BaSn2O3 (P4/nmm)

BaSn2O3 was derived from PbSn2O3 (P4/nmm; itself made from SnO by substitution) by replacing Pb by Ba.

Method
Structure relaxed by rev-vdW-DF2 in the program VASP.

Computing times, on virtual CPUs of a shared server
Method | k-points | One run
rev-vdW-DF2 (VASP) | 9×9×2 | 3.2 min on 12 CPUs
HSE06 (VASP) | 5×5×1 | 8.1 min on 8 CPUs
One run is the wall time to compute the 12-atom cell from scratch, at fixed geometry with those k-points, plus any analysis of its bands, orbitals and charges, which differs between methods.

An atom moved by 0.8 Å as the cell relaxed, so its bonds may not be those that it was built with. The density of states is a broadened average over interpolated bands, and can be 20% or more from the value at the Fermi level itself.

Properties
Method | Formation energy (eV/atom) | Volume per atom (Å³) | Density of states within 0.4 eV of E_F (states/eV per atom)
rev-vdW-DF2 | −1.709 | 22.37 | 0.20

It has no band gap in rev-vdW-DF2, and the states at the Fermi level are mainly O p and Sn s. Local-orbital LDA in the program SIESTA disagrees on the volume per atom, giving 20.55 Å³.

Stability
At 0 K, local-orbital LDA in the program SIESTA finds no imaginary vibration at the zone centre.

Structure
The crystal is tetragonal (P4/nmm). Its primitive cell in fractional coordinates:
a, b, c = 3.99, 3.99, 16.861 Å; α, β, γ = 90°, 90°, 90°
O 0.5 0.5 0.7248
O 0 0 0.7248
O 0.5 0.5 0
O 0 0 0
O 0.5 0.5 0.2752
O 0 0 0.2752
Sn 0 0.5 0.7864
Sn 0.5 0 0.9338
Sn 0 0.5 0.0662
Sn 0.5 0 0.2136
Ba 0 0.5 0.3578
Ba 0.5 0 0.6422